Relaxed structures: Ti3NiGe2Si2

In Ti3NiGe2Si2, one Ti atom in 12 (6-fold site) was replaced by V or Mo. All runs used one cell of 32 atoms, in which the atoms and the lattice relaxed.

Ti3NiGe2Si2 (Pm), relaxed in r2SCAN:
{"group": "Pm", "cell": {"a": 4.921, "b": 3.623, "c": 6.83, "beta": 100.26}, "sites": [["Ge", "1a", 0.3289, 0, 0.7752], ["Ge", "1b", 0.9093, 0.5, 0.7468], ["Ni", "1a", 0.0218, 0, 0.0027], ["Si", "1a", 0.3959, 0, 0.2724], ["Si", "1b", 0.0636, 0.5, 0.2034], ["Ti", "1a", 0.9076, 0, 0.4252], ["Ti", "1b", 0.4195, 0.5, 0.5314], ["Ti", "1b", 0.5475, 0.5, 0.043]]}

Ti3NiGe2Si2 (Pm), relaxed in PBEsol:
{"group": "Pm", "cell": {"a": 4.852, "b": 3.613, "c": 6.792, "beta": 99.64}, "sites": [["Ge", "1a", 0.3423, 0, 0.7759], ["Ge", "1b", 0.9101, 0.5, 0.7467], ["Ni", "1a", 0.0166, 0, 0.0018], ["Si", "1a", 0.3962, 0, 0.2706], ["Si", "1b", 0.0582, 0.5, 0.2045], ["Ti", "1a", 0.9077, 0, 0.4309], ["Ti", "1b", 0.4184, 0.5, 0.5286], ["Ti", "1b", 0.5445, 0.5, 0.0409]]}

Ti3NiGe2Si2 (Pm), relaxed in HSE06:
{"group": "Pm", "cell": {"a": 4.896, "b": 3.615, "c": 6.803, "beta": 100.6}, "sites": [["Ge", "1a", 0.3421, 0, 0.777], ["Ge", "1b", 0.9132, 0.5, 0.7459], ["Ni", "1a", 0.0214, 0, 0.9982], ["Si", "1a", 0.3937, 0, 0.273], ["Si", "1b", 0.0575, 0.5, 0.2018], ["Ti", "1a", 0.906, 0, 0.4288], ["Ti", "1b", 0.4186, 0.5, 0.5299], ["Ti", "1b", 0.5414, 0.5, 0.0455]]}

Ti3NiGe2Si2 (Pm), relaxed in HISS:
{"group": "Pm", "cell": {"a": 4.864, "b": 3.611, "c": 6.772, "beta": 101.22}, "sites": [["Ge", "1a", 0.3537, 0, 0.7792], ["Ge", "1b", 0.9225, 0.5, 0.7451], ["Ni", "1a", 0.0219, 0, 0.9942], ["Si", "1a", 0.3882, 0, 0.2737], ["Si", "1b", 0.0518, 0.5, 0.1991], ["Ti", "1a", 0.9053, 0, 0.4317], ["Ti", "1b", 0.4184, 0.5, 0.5298], ["Ti", "1b", 0.5321, 0.5, 0.0473]]}

V substituting for Ti (6-fold site) in Ti3NiGe2Si2 (Pm), 1 in 12, relaxed in r2SCAN:
32
Lattice="4.295 0 6.3256 -4.8893 7.225 0.4454 -4.8893 -7.225 0.4454" pbc="T T T"
Ni -4.789 -3.627 0.469
Ti -2.247 -1.815 0.491
Ti -2.222 1.806 0.506
Ti -7.136 -1.798 0.937
Ni -9.678 0.015 0.915
Ti -7.13 1.806 0.973
Si -4.695 -5.419 1.831
Si -4.711 -1.799 1.794
Si -4.692 1.806 1.769
Si -4.711 5.412 1.794
Si -3.131 -3.623 2.144
Si -3.114 -0.005 2.104
Si -3.114 3.617 2.104
Si -8.02 0.01 2.59
Ti -0.725 -3.64 2.919
Ti -0.707 -0.003 2.948
Ti -0.707 3.615 2.948
Ti -5.614 0.028 3.364
V -3.174 -5.419 3.832
Ti -3.152 1.806 3.845
Ti -3.156 -1.789 3.862
Ti -3.156 5.401 3.862
Ge -0.969 -5.419 5.078
Ge -0.878 -1.828 5.097
Ge 1.215 0.028 5.078
Ge -0.86 1.806 5.068
Ge -0.878 5.44 5.097
Ge -3.675 -3.64 5.524
Ge -3.747 0.023 5.556
Ge -3.747 3.59 5.556
Ni -0.474 0 6.74
Ni -0.474 3.612 6.74

V substituting for Ti (6-fold site) in Ti3NiGe2Si2 (Pm), 1 in 12, relaxed in PBEsol:
32
Lattice="4.2771 0 6.3142 -4.8307 7.2067 0.4186 -4.8307 -7.2067 0.4186" pbc="T T T"
Ni -4.752 -3.62 0.438
Ti -2.229 -1.811 0.466
Ti -2.203 1.802 0.48
Ti -7.06 -1.793 0.885
Ni -9.583 0.017 0.857
Ti -7.052 1.802 0.924
Si -4.65 1.802 1.742
Si -4.656 -5.405 1.811
Si -4.671 -1.796 1.77
Si -4.671 5.399 1.77
Si -3.081 -3.614 2.108
Si -3.065 -0.005 2.066
Si -3.065 3.609 2.066
Si -7.912 0.01 2.527
Ti -0.704 -3.632 2.931
Ti -0.69 -0.006 2.962
Ti -0.69 3.609 2.962
Ti -5.534 0.028 3.35
V -3.121 -5.405 3.788
Ti -3.106 -1.784 3.811
Ti -3.103 1.802 3.792
Ti -3.106 5.387 3.811
Ge -0.919 -5.405 5.043
Ge -0.825 1.802 5.038
Ge -0.839 -1.826 5.061
Ge 1.279 0.025 5.059
Ge -0.839 5.43 5.061
Ge -3.551 -3.628 5.477
Ge -3.612 0.023 5.51
Ge -3.612 3.58 5.51
Ni -0.462 -0.001 6.699
Ni -0.462 3.605 6.699

V substituting for Ti (6-fold site) in Ti3NiGe2Si2 (Pm), 1 in 12, relaxed in HSE06:
32
Lattice="4.2544 0 6.2834 -4.8658 7.2116 0.4579 -4.8658 -7.2116 0.4579" pbc="T T T"
Ni -4.756 -3.619 0.454
Ti -2.27 -1.816 0.52
Ti -2.241 1.803 0.534
Ni -9.622 0.013 0.912
Ti -7.136 -1.79 0.978
Ti -7.136 1.803 1.023
Si -4.705 -5.409 1.834
Si -4.723 -1.791 1.789
Si -4.706 1.803 1.757
Si -4.723 5.397 1.789
Si -3.121 -0.006 2.101
Si -3.121 3.611 2.101
Si -3.143 -3.617 2.161
Si -8.009 0.012 2.618
Ti -0.749 -3.64 2.93
Ti -0.73 -0.009 2.962
Ti -0.73 3.615 2.962
Ti -5.615 0.034 3.388
V -3.176 -5.409 3.828
Ti -3.159 -1.78 3.846
Ti -3.155 1.803 3.823
Ti -3.159 5.386 3.846
Ge -0.822 1.803 5.007
Ge -0.965 -5.409 5.058
Ge -0.866 -1.84 5.059
Ge 1.276 0.024 5.06
Ge -0.866 5.446 5.059
Ge -3.59 -3.63 5.518
Ge -3.662 0.027 5.555
Ge -3.662 3.579 5.555
Ni -0.502 0.002 6.668
Ni -0.502 3.604 6.668

V substituting for Ti (6-fold site) in Ti3NiGe2Si2 (Pm), 1 in 12, relaxed in HISS:
32
Lattice="4.2119 0 6.2296 -4.8413 7.1923 0.4703 -4.8413 -7.1923 0.4703" pbc="T T T"
Ti -2.279 -1.811 0.533
Ti -2.259 1.798 0.543
Ti -7.12 -1.785 1.003
Ti -7.128 1.798 1.05
Si -4.699 -5.394 1.826
Si -4.714 -1.785 1.781
Si -4.701 1.798 1.752
Si -4.714 5.381 1.781
Si -3.126 -0.005 2.1
Si -3.126 3.601 2.1
Si -3.149 -3.608 2.164
Si -7.99 0.012 2.634
Ti -0.756 -3.629 2.923
Ti -0.738 -0.009 2.952
Ti -0.738 3.605 2.952
Ti -5.598 0.033 3.393
V -3.169 -5.394 3.818
Ti -3.155 -1.775 3.832
Ti -3.152 1.798 3.81
Ti -3.155 5.371 3.832
Ge -0.952 -5.394 5.03
Ge -0.854 -1.834 5.029
Ge 1.279 0.024 5.027
Ge -0.804 1.798 4.97
Ge -0.854 5.431 5.029
Ge -3.563 -3.62 5.497
Ge -3.638 0.026 5.536
Ge -3.638 3.57 5.536
Ni -0.519 0.004 6.609
Ni -0.519 3.592 6.609
Ni -0.514 -3.608 6.681
Ni -5.355 0.012 7.152

Mo substituting for Ti (6-fold site) in Ti3NiGe2Si2 (Pm), 1 in 12, relaxed in r2SCAN:
32
Lattice="4.309 0 6.3563 -4.8902 7.2256 0.4373 -4.8902 -7.2256 0.4373" pbc="T T T"
Ni -4.778 -3.614 0.457
Ti -2.239 -1.807 0.497
Ti -2.235 1.806 0.498
Ti -7.129 -1.806 0.935
Ni -9.669 0.001 0.895
Ti -7.136 1.806 0.974
Si -4.702 -5.419 1.8
Si -4.716 -1.794 1.801
Si -4.691 1.806 1.767
Si -4.716 5.407 1.801
Si -3.134 -3.602 2.116
Si -3.117 -0.001 2.104
Si -3.117 3.614 2.104
Si -8.024 -0.011 2.553
Ti -0.731 -3.651 2.933
Ti -0.715 -0.006 2.95
Ti -0.715 3.619 2.95
Ti -5.621 0.039 3.37
Mo -3.138 -5.419 3.835
Ti -3.15 -1.793 3.861
Ti -3.147 1.806 3.851
Ti -3.15 5.405 3.861
Ge -0.892 -5.419 5.111
Ge -0.878 -1.835 5.108
Ge 1.21 -0.003 5.123
Ge -0.848 1.806 5.082
Ge -0.878 5.447 5.108
Ge -3.681 -3.61 5.56
Ge -3.703 0.014 5.57
Ge -3.703 3.598 5.57
Ni -0.479 0 6.774
Ni -0.479 3.613 6.774

Mo substituting for Ti (6-fold site) in Ti3NiGe2Si2 (Pm), 1 in 12, relaxed in PBEsol:
32
Lattice="4.2926 0 6.3408 -4.8349 7.2082 0.4115 -4.8349 -7.2082 0.4115" pbc="T T T"
Ni -4.743 -3.607 0.425
Ti -2.219 -1.803 0.474
Ti -2.215 1.802 0.47
Ni -9.578 0.003 0.837
Ti -7.054 -1.801 0.885
Ti -7.059 1.802 0.926
Si -4.651 1.802 1.741
Si -4.667 -5.406 1.778
Si -4.676 -1.792 1.776
Si -4.676 5.396 1.776
Si -3.085 -3.594 2.08
Si -3.07 -0.002 2.067
Si -3.07 3.606 2.067
Si -7.92 -0.01 2.492
Ti -0.71 -3.641 2.941
Ti -0.699 -0.009 2.96
Ti -0.699 3.613 2.96
Ti -5.545 0.037 3.352
Mo -3.095 -5.406 3.795
Ti -3.105 -1.789 3.811
Ti -3.102 1.802 3.799
Ti -3.105 5.393 3.811
Ge -0.845 -5.406 5.071
Ge -0.84 -1.833 5.069
Ge 1.267 -0.007 5.103
Ge -0.819 1.802 5.05
Ge -0.84 5.437 5.069
Ge -3.568 -3.597 5.515
Ge -3.571 0.014 5.523
Ge -3.571 3.59 5.523
Ni -0.471 -0.002 6.731
Ni -0.471 3.606 6.731

Mo substituting for Ti (6-fold site) in Ti3NiGe2Si2 (Pm), 1 in 12, relaxed in HSE06:
32
Lattice="4.2799 0 6.3211 -4.8723 7.2027 0.4452 -4.8723 -7.2027 0.4452" pbc="T T T"
Ti -2.256 -1.806 0.526
Ti -2.252 1.801 0.52
Ti -7.128 -1.795 0.972
Ti -7.136 1.801 1.021
Si -4.71 -5.402 1.793
Si -4.727 -1.786 1.791
Si -4.706 1.801 1.76
Si -4.727 5.387 1.791
Si -3.144 -3.59 2.125
Si -3.125 -0.001 2.1
Si -3.125 3.603 2.1
Si -8.017 -0.011 2.57
Ti -0.751 -3.639 2.945
Ti -0.741 -0.013 2.957
Ti -0.741 3.614 2.957
Ti -5.624 0.038 3.391
Mo -3.155 -5.402 3.833
Ti -3.157 -1.782 3.844
Ti -3.151 1.801 3.831
Ti -3.157 5.383 3.844
Ge -0.806 1.801 5.021
Ge -0.894 -5.402 5.085
Ge -0.867 -1.839 5.072
Ge 1.268 -0.01 5.112
Ge -0.867 5.441 5.072
Ge -3.604 -3.591 5.558
Ge -3.615 0.02 5.571
Ge -3.615 3.582 5.571
Ni -0.503 0.002 6.71
Ni -0.503 3.599 6.71
Ni -0.471 -3.601 6.754
Ni -5.343 -0.001 7.199

Mo substituting for Ti (6-fold site) in Ti3NiGe2Si2 (Pm), 1 in 12, relaxed in HISS:
32
Lattice="4.2427 0 6.2663 -4.8515 7.1813 0.456 -4.8515 -7.1813 0.456" pbc="T T T"
Ti -2.263 -1.804 0.539
Ti -2.267 1.795 0.527
Ti -7.114 -1.787 0.995
Ti -7.13 1.795 1.048
Si -4.702 -5.386 1.788
Si -4.717 -1.779 1.781
Si -4.703 1.795 1.754
Si -4.717 5.369 1.781
Si -3.151 -3.579 2.129
Si -3.132 0 2.095
Si -3.132 3.591 2.095
Si -8.003 -0.012 2.585
Ti -0.758 -3.625 2.935
Ti -0.752 -0.016 2.942
Ti -0.752 3.607 2.942
Ti -5.61 0.035 3.391
Mo -3.153 -5.386 3.826
Ti -3.153 -1.775 3.829
Ti -3.146 1.795 3.816
Ti -3.153 5.366 3.829
Ge -0.856 -1.835 5.042
Ge -0.777 1.795 4.971
Ge -0.856 5.425 5.042
Ge -0.889 -5.386 5.054
Ge 1.269 -0.014 5.08
Ge -3.583 -3.576 5.536
Ge -3.595 0.021 5.548
Ge -3.595 3.569 5.548
Ni -0.521 0.006 6.648
Ni -0.521 3.584 6.648
Ni -0.48 -3.591 6.697
Ni -5.332 0 7.153
